Relaxed structures: In2PBr

In In2PBr, every Br atom was replaced by Cl or I. Each began in the structure of In2PBr, and the atoms and the lattice relaxed within its symmetry.

In2PI (R3m), held on the lattice of In2PBr, relaxed in PBE+D3(BJ) (VASP):
{"group": "R3m", "cell": {"a": 4.204, "c": 25.215}, "sites": [["I", "3a", 0, 0, 0.7867], ["In", "3a", 0, 0, 0.0464], ["In", "3a", 0, 0, 0.9295], ["P", "3a", 0, 0, 0.2375]]}
